Relaxed structures: Ca2Pt3AlSi4

In Ca2Pt3AlSi4, one Pt atom in 9 (4-fold site) was replaced by Ni, Pd or Ir. All runs used one cell of 30 atoms, in which the atoms and the lattice relaxed.

Ca2Pt3AlSi4 (C222), relaxed in PBEsol:
{"group": "C222", "cell": {"a": 5.767, "b": 5.79, "c": 10.335}, "sites": [["Al", "2b", 0, 0.5, 0], ["Ca", "4k", 0.25, 0.25, 0.7473], ["Pt", "2a", 0, 0, 0], ["Pt", "4k", 0.25, 0.25, 0.3757], ["Si", "2c", 0, 0.5, 0.5], ["Si", "2d", 0, 0, 0.5], ["Si", "4k", 0.25, 0.25, 0.1443]]}

Ca2Pt3AlSi4 (C222), relaxed in HSE06:
{"group": "C222", "cell": {"a": 5.794, "b": 5.826, "c": 10.339}, "sites": [["Al", "2b", 0, 0.5, 0], ["Ca", "4k", 0.25, 0.25, 0.7468], ["Pt", "2a", 0, 0, 0], ["Pt", "4k", 0.25, 0.25, 0.3769], ["Si", "2c", 0, 0.5, 0.5], ["Si", "2d", 0, 0, 0.5], ["Si", "4k", 0.25, 0.25, 0.1442]]}

Ca2Pt3AlSi4 (C222), relaxed in HSE03:
{"group": "C222", "cell": {"a": 5.799, "b": 5.829, "c": 10.346}, "sites": [["Al", "2b", 0, 0.5, 0], ["Ca", "4k", 0.25, 0.25, 0.7469], ["Pt", "2a", 0, 0, 0], ["Pt", "4k", 0.25, 0.25, 0.3768], ["Si", "2c", 0, 0.5, 0.5], ["Si", "2d", 0, 0, 0.5], ["Si", "4k", 0.25, 0.25, 0.1441]]}

Ni substituting for Pt (4-fold site) in Ca2Pt3AlSi4 (C222), 1 in 9, relaxed in PBEsol:
{"group": "C222", "cell": {"a": 5.747, "b": 17.303, "c": 10.326}, "sites": [["Al", "2b", 0, 0.5, 0], ["Al", "4g", 0, 0.1657, 0], ["Ca", "4k", 0.25, 0.25, 0.251], ["Ca", "8l", 0.2473, 0.4164, 0.7491], ["Ni", "2a", 0, 0, 0], ["Pt", "4g", 0, 0.3347, 0], ["Pt", "4k", 0.25, 0.25, 0.6251], ["Pt", "8l", 0.2492, 0.0832, 0.3743], ["Si", "2c", 0, 0.5, 0.5], ["Si", "2d", 0, 0, 0.5], ["Si", "4h", 0, 0.1666, 0.5], ["Si", "4h", 0, 0.3337, 0.5], ["Si", "4k", 0.25, 0.25, 0.8568], ["Si", "8l", 0.2403, 0.0802, 0.1415]]}

Ni substituting for Pt (4-fold site) in Ca2Pt3AlSi4 (C222), 1 in 9, relaxed in HSE06:
{"group": "C222", "cell": {"a": 5.78, "b": 17.417, "c": 10.325}, "sites": [["Al", "2b", 0, 0.5, 0], ["Al", "4g", 0, 0.1659, 0], ["Ca", "4k", 0.25, 0.25, 0.2521], ["Ca", "8l", 0.2476, 0.4165, 0.7485], ["Ni", "2a", 0, 0, 0], ["Pt", "4g", 0, 0.334, 0], ["Pt", "4k", 0.25, 0.25, 0.6236], ["Pt", "8l", 0.2492, 0.0831, 0.3757], ["Si", "2c", 0, 0.5, 0.5], ["Si", "2d", 0, 0, 0.5], ["Si", "4h", 0, 0.1665, 0.5], ["Si", "4h", 0, 0.3338, 0.5], ["Si", "4k", 0.25, 0.25, 0.8566], ["Si", "8l", 0.2415, 0.0807, 0.1414]]}

Ni substituting for Pt (4-fold site) in Ca2Pt3AlSi4 (C222), 1 in 9, relaxed in HSE03:
{"group": "C222", "cell": {"a": 5.785, "b": 17.428, "c": 10.331}, "sites": [["Al", "2b", 0, 0.5, 0], ["Al", "4g", 0, 0.1658, 0], ["Ca", "4k", 0.25, 0.25, 0.252], ["Ca", "8l", 0.2476, 0.4165, 0.7485], ["Ni", "2a", 0, 0, 0], ["Pt", "4g", 0, 0.334, 0], ["Pt", "4k", 0.25, 0.25, 0.6236], ["Pt", "8l", 0.2492, 0.0831, 0.3757], ["Si", "2c", 0, 0.5, 0.5], ["Si", "2d", 0, 0, 0.5], ["Si", "4h", 0, 0.1665, 0.5], ["Si", "4h", 0, 0.3338, 0.5], ["Si", "4k", 0.25, 0.25, 0.8567], ["Si", "8l", 0.2415, 0.0807, 0.1413]]}

Pd substituting for Pt (4-fold site) in Ca2Pt3AlSi4 (C222), 1 in 9, relaxed in PBEsol:
{"group": "C222", "cell": {"a": 5.776, "b": 17.389, "c": 10.327}, "sites": [["Al", "2b", 0, 0.5, 0], ["Al", "4g", 0, 0.1666, 0], ["Ca", "4k", 0.25, 0.25, 0.2536], ["Ca", "8l", 0.2491, 0.0832, 0.7473], ["Pd", "2a", 0, 0, 0], ["Pt", "4g", 0, 0.3317, 0], ["Pt", "4k", 0.25, 0.25, 0.624], ["Pt", "8l", 0.2496, 0.4166, 0.376], ["Si", "2c", 0, 0.5, 0.5], ["Si", "2d", 0, 0, 0.5], ["Si", "4h", 0, 0.1666, 0.5], ["Si", "4h", 0, 0.3333, 0.5], ["Si", "4k", 0.25, 0.25, 0.8552], ["Si", "8l", 0.2471, 0.4155, 0.1443]]}

Pd substituting for Pt (4-fold site) in Ca2Pt3AlSi4 (C222), 1 in 9, relaxed in HSE06:
{"group": "C222", "cell": {"a": 5.806, "b": 17.502, "c": 10.332}, "sites": [["Al", "2b", 0, 0.5, 0], ["Al", "4g", 0, 0.1667, 0], ["Ca", "4k", 0.25, 0.25, 0.2546], ["Ca", "8l", 0.2486, 0.0831, 0.7467], ["Pd", "2a", 0, 0, 0], ["Pt", "4g", 0, 0.331, 0], ["Pt", "4k", 0.25, 0.25, 0.6227], ["Pt", "8l", 0.2495, 0.4166, 0.3773], ["Si", "2c", 0, 0.5, 0.5], ["Si", "2d", 0, 0, 0.5], ["Si", "4h", 0, 0.1666, 0.5], ["Si", "4h", 0, 0.3332, 0.5], ["Si", "4k", 0.25, 0.25, 0.855], ["Si", "8l", 0.2454, 0.4148, 0.1442]]}

Pd substituting for Pt (4-fold site) in Ca2Pt3AlSi4 (C222), 1 in 9, relaxed in HSE03:
{"group": "C222", "cell": {"a": 5.811, "b": 17.514, "c": 10.338}, "sites": [["Al", "2b", 0, 0.5, 0], ["Al", "4g", 0, 0.1667, 0], ["Ca", "4k", 0.25, 0.25, 0.2545], ["Ca", "8l", 0.2486, 0.0831, 0.7468], ["Pd", "2a", 0, 0, 0], ["Pt", "4g", 0, 0.331, 0], ["Pt", "4k", 0.25, 0.25, 0.6227], ["Pt", "8l", 0.2495, 0.4166, 0.3773], ["Si", "2c", 0, 0.5, 0.5], ["Si", "2d", 0, 0, 0.5], ["Si", "4h", 0, 0.1666, 0.5], ["Si", "4h", 0, 0.3332, 0.5], ["Si", "4k", 0.25, 0.25, 0.8551], ["Si", "8l", 0.2456, 0.4149, 0.1442]]}

Ir substituting for Pt (4-fold site) in Ca2Pt3AlSi4 (C222), 1 in 9, relaxed in PBEsol:
{"group": "C222", "cell": {"a": 5.756, "b": 17.337, "c": 10.333}, "sites": [["Al", "2b", 0, 0.5, 0], ["Al", "4g", 0, 0.1646, 0], ["Ca", "4k", 0.25, 0.25, 0.2499], ["Ca", "8l", 0.2475, 0.4158, 0.7465], ["Ir", "2a", 0, 0, 0], ["Pt", "4g", 0, 0.3367, 0], ["Pt", "4k", 0.25, 0.25, 0.6256], ["Pt", "8l", 0.2493, 0.0834, 0.3754], ["Si", "2c", 0, 0.5, 0.5], ["Si", "2d", 0, 0, 0.5], ["Si", "4h", 0, 0.1671, 0.5], ["Si", "4h", 0, 0.3331, 0.5], ["Si", "4k", 0.25, 0.25, 0.8584], ["Si", "8l", 0.243, 0.0801, 0.1436]]}

Ir substituting for Pt (4-fold site) in Ca2Pt3AlSi4 (C222), 1 in 9, relaxed in HSE06:
{"group": "C222", "cell": {"a": 5.785, "b": 17.449, "c": 10.331}, "sites": [["Al", "2b", 0, 0.5, 0], ["Al", "4g", 0, 0.1643, 0], ["Ca", "4k", 0.25, 0.25, 0.2501], ["Ca", "8l", 0.2468, 0.4156, 0.7455], ["Ir", "2a", 0, 0, 0], ["Pt", "4g", 0, 0.3383, 0], ["Pt", "4k", 0.25, 0.25, 0.6244], ["Pt", "8l", 0.249, 0.0834, 0.3767], ["Si", "2c", 0, 0.5, 0.5], ["Si", "2d", 0, 0, 0.5], ["Si", "4h", 0, 0.1673, 0.5], ["Si", "4h", 0, 0.3331, 0.5], ["Si", "4k", 0.25, 0.25, 0.8592], ["Si", "8l", 0.2412, 0.0793, 0.1435]]}

Ir substituting for Pt (4-fold site) in Ca2Pt3AlSi4 (C222), 1 in 9, relaxed in HSE03:
{"group": "C222", "cell": {"a": 5.789, "b": 17.459, "c": 10.339}, "sites": [["Al", "2b", 0, 0.5, 0], ["Al", "4g", 0, 0.1643, 0], ["Ca", "4k", 0.25, 0.25, 0.25], ["Ca", "8l", 0.2468, 0.4156, 0.7456], ["Ir", "2a", 0, 0, 0], ["Pt", "4g", 0, 0.3381, 0], ["Pt", "4k", 0.25, 0.25, 0.6245], ["Pt", "8l", 0.249, 0.0834, 0.3767], ["Si", "2c", 0, 0.5, 0.5], ["Si", "2d", 0, 0, 0.5], ["Si", "4h", 0, 0.1673, 0.5], ["Si", "4h", 0, 0.333, 0.5], ["Si", "4k", 0.25, 0.25, 0.8593], ["Si", "8l", 0.2414, 0.0793, 0.1434]]}
